Computed properties of Al2GeO5 (Pnnm)

This crystal was derived from Ga2GeO5 (Pnnm) by replacing Ga by Al.

The geometry is from r2SCAN (VASP, 520 eV cutoff) under symmetry constraints. Single-point runs followed with the hybrid HSE06 (VASP). Values from PBEsol (VASP) and the machine-learned potential MACE-MPA-0 follow a separate relaxation.

Computing times, on virtual CPUs of a shared Intel Xeon server
Method | k-points | One run
r2SCAN (VASP) | 3×3×4 | 3.7 min on 8 CPUs
PBEsol (VASP) | 3×3×4 | 4.7 min on 4 CPUs
LAK (VASP) | 3×3×4 | 5.3 min on 6 CPUs
OFR2 (VASP) | 3×3×4 | 2.8 min on 6 CPUs
HSE06 (VASP) | 2×2×2 | 11 min on 16 CPUs
HSE06+BSE (VASP) | 3×3×4 | 39 min on 16 CPUs
MACE-MPA-0 | n/a | 1.2 s on 1 CPU
One run is the wall time to compute the 32-atom cell from scratch, at fixed geometry with those k-points, plus any analysis of its bands, orbitals and charges, which differs between methods. The time of a method with +BSE in its name includes its semilocal bands and screening, but not the run whose gap it borrows.

Optical values are for the mean permittivity over polarisations, from direct transitions, broadened by 0.1 eV or more, and lack excitons, local fields and phonons. They have a k-mesh of their own (4×4×6), which can leave them a few per cent off. For HSE06 they come from the transitions of r2SCAN, all moved by the difference between the direct gaps, which can jump by a few tenths of an eV where that gap changes its k-point or its bands. The onset of absorption is not the band gap. In tests on known crystals, it was typically 23% too low in PBEsol and 8% too low in r2SCAN, but 9% too high with the hybrid HSE06. In tests on transparent crystals, the index at 589 nm was typically 11% too high in PBEsol and 6% too high in r2SCAN, and 3 or 4% off with the hybrid HSE06. In tests on known crystals, the index and extinction at 193 nm were typically 0.1 off, and at times 0.6. A method whose gap is too narrow can find absorption in a crystal that is really transparent at that wavelength.

Orthorhombic, Pnnm (No. 58), with a = 7.926 Å, b = 8.045 Å, c = 5.668 Å
O 4g (0.072, 0.139, 0), 4g (0.097, 0.597, 0), 4g (0.567, 0.364, 0), 8h (0.272, 0.378, 0.248)
Al 4e (0, 0, 0.243), 4g (0.129, 0.362, 0)
Ge 4g (0.246, 0.754, 0)

Ge has 4 O at 1.73 to 1.76 Å.

At 0 K, MACE-MPA-0 finds no imaginary vibration in a supercell of 64 atoms.

Property | r2SCAN | HSE06 | PBEsol | MACE-MPA-0
Band gap (eV) | 4.44 | 5.68 | 3.70 | n/a
Formation energy (eV/atom) | −2.790 | n/a | −2.619 | −2.679
Volume per atom (Å³) | 11.29 | n/a | 11.38 | 11.73
Onset of strong absorption (10 per μm), in eV | 6.18 | 7.15 | 5.32 | n/a
Reflectance at 589 nm (%) | 6.7 | 5.9 | 8.1 | n/a
Refractive index at 589 nm | 1.70 | 1.64 | 1.79 | n/a
Extinction coefficient at 193 nm | 0.18 | 0.04 | 0.37 | n/a
Bulk modulus (GPa) | n/a | n/a | n/a | 130
Harmonic-mean electron mass (m_e) | 0.419 | n/a | 0.402 | n/a
Harmonic-mean hole mass (m_e) | 2.78 | n/a | 2.74 | n/a

In r2SCAN the gap is direct; the valence edge is mainly O p. Excitons were added by the Bethe-Salpeter equation (HSE06+BSE, in VASP), on PBEsol bands moved rigidly to the gap of HSE06. The equation's k-mesh and limited bands can put its refractive index 5% off, or 10% near the absorption edge. HSE06's gap is often 1 to 3 eV too narrow in a wide-gap crystal, and about 1 eV in a thin film, which puts the excitons too low by as much, and an index up to 15% too high. In HSE06+BSE, the mean refractive index at 589 nm is 1.75.